Computed properties of Sr2ZnGa3 (Cm)

Sr2ZnGa3 was derived from Sr2ZnAl3 (Cm) by replacing Al by Ga.

How was it computed?
We optimised the atoms and lattice with plane-wave PBEsol in our DFT code, keeping the symmetry. For comparison we relaxed it with the machine-learned potential PET-OMat-S.

Computing times, on virtual CPUs of a shared AMD EPYC server
Method | k-points | One run
PBEsol (our DFT code) | 10×10×7 | 1.9 min on 1 CPU
r2SCAN (our DFT code) | 10×10×7 | 1.9 min on 1 CPU
mBEEF (VASP) | 10×10×7 | not given
HSE06 (our DFT code) | 8×8×6 | 2.2 min on 6 CPUs
HSE03 (our DFT code) | 8×8×6 | 4 min on 6 CPUs
PET-OMat-S | n/a | under 1 s on 1 CPU
One run is the wall time to compute the 6-atom cell from scratch, at fixed geometry with those k-points, plus any analysis of its bands, orbitals and charges, which differs between methods.

The plasma energy is the unscreened one, from the bands' slopes on the Fermi surface, which was sampled on a fine grid of its own, and not on the k-mesh. It is not the plasmon's energy, which is shifted by transitions between bands. Among metals that have been measured, Drude fits to optical data mostly come within 10% of such values for simple and noble metals. They are up to about 40% lower for transition metals and their compounds, and lower still for strongly correlated ones. The mean over directions is a root mean square. The resistivity is only the part that phonons cause in a perfect, ordered crystal, by the Boltzmann equation with harmonic phonons and no thermal expansion. In tests, half of 74 compounds measured 1.1 to 2 times r2SCAN's value, or 1.2 to 2.1 times PBEsol's, in part from their defects. A quarter measured more, carbides often several times as much, and a few about a third less than was computed. The mean over directions is the inverse of the mean conductivity, and is near a polycrystal's value.

What does the calculation predict?
Method | Formation energy (eV/atom) | Volume per atom (Å³) | Resistivity from phonons at 300 K (mean over directions), in μΩ cm | Drude plasma energy (mean over directions), in eV
PBEsol | −0.459 | 22.65 | 37.5 | 3.39
PET-OMat-S | −0.437 | 24.16 | n/a | n/a

It has no band gap in PBEsol. It has none in HSE06 or HSE03 either.

What is known of its stability?
At 0 K, PBEsol finds no imaginary vibration in a supercell of 108 atoms.

Where are the atoms?
The crystal is monoclinic, Cm (No. 8), with a = 10.864 Å, b = 4.592 Å, c = 7.638 Å, β = 134.5°. Its sites are Ga 2a (0.6074, 0, 0.790), 2a (0.2875, 0, 0.973), 2a (0.2828, 0, 0.596); Zn 2a (0.6144, 0, 0.431); Sr 2a (0.9959, 0, 0.996), 2a (0.8982, 0, 0.396).